Mg2Pd3In (R-3m)

This crystal was built from Ca2Pd3Ga (R-3m) by replacing Ga by In, then replacing Ca by Mg.

How was it computed?
Our DFT code relaxed the cell in r2SCAN, with our DFT code's soft PAW datasets, plane waves to 500 eV, Gaussian smearing of 0.1 eV. A copy was also relaxed with the hybrid HSE06 (our DFT code), PBEsol (our DFT code) and the machine-learned potential MACE-MPA-0.

Computing times, on virtual CPUs of a shared Intel Xeon server
Method | k-points | One run
r2SCAN (our DFT code) | 9×9×9 | 2 min on 1 CPU
PBEsol (our DFT code) | 9×9×9 | 62 s on 1 CPU
r2SCAN+D3(BJ)-ATM (our DFT code) | 9×9×9 | 62 s on 1 CPU
MS-B86bl (VASP) | 9×9×9 | not given
HSE06 (our DFT code) | 7×7×7 | 62 s on 6 CPUs
HSEsol (our DFT code) | 7×7×7 | 86 s on 4 CPUs
MACE-MPA-0 | n/a | under 1 s on 1 CPU
One run is the wall time to compute the 6-atom cell from scratch, at fixed geometry with those k-points, plus any analysis of its bands, orbitals and charges, which differs between methods.

A machine-learned potential finds that this structure, once disturbed, distorts and gains at least 91 meV per atom. HSE06 tends to make a metal's bands too wide and its moments too large, so a GGA is often nearer to measurement. The density of states is a broadened average over interpolated bands, and can be 20% or more from the value at the Fermi level itself.

What does the calculation predict?
Property | r2SCAN | HSE06 | PBEsol | MACE-MPA-0
Formation energy (eV/atom) | −0.505 | −0.629 | −0.495 | −0.487
Volume per atom (Å³) | 18.12 | 18.29 | 17.84 | 18.70
Bulk modulus (GPa) | n/a | 100 | 111 | 86
Density of states at E_F (states/eV per atom) | 0.33 | 0.30 | 0.35 | n/a
Shear modulus (GPa) | n/a | 40 | 44 | 32
Debye temperature from elasticity (K) | n/a | 296 | 310 | 265
Highest phonon at Γ (cm⁻¹) | 298 | 294 | 303 | 278

It has no band gap in r2SCAN. It has none in HSE06 or HSEsol either.

What is known of its stability?
At 0 K, r2SCAN finds it unstable, with imaginary vibration at the zone centre (down to 42i cm⁻¹).

Where are the atoms?
The crystal is trigonal (R-3m). Its primitive cell in extended XYZ format, in Å:
6
Lattice="2.7564 1.5914 4.1311 -2.7564 1.5914 4.1311 0 -3.1829 4.1311" pbc="T T T"
Mg 0 0 4.663
Mg 0 0 7.731
In 0 0 0
Pd 0 -1.591 2.066
Pd 1.378 0.796 2.066
Pd -1.378 0.796 2.066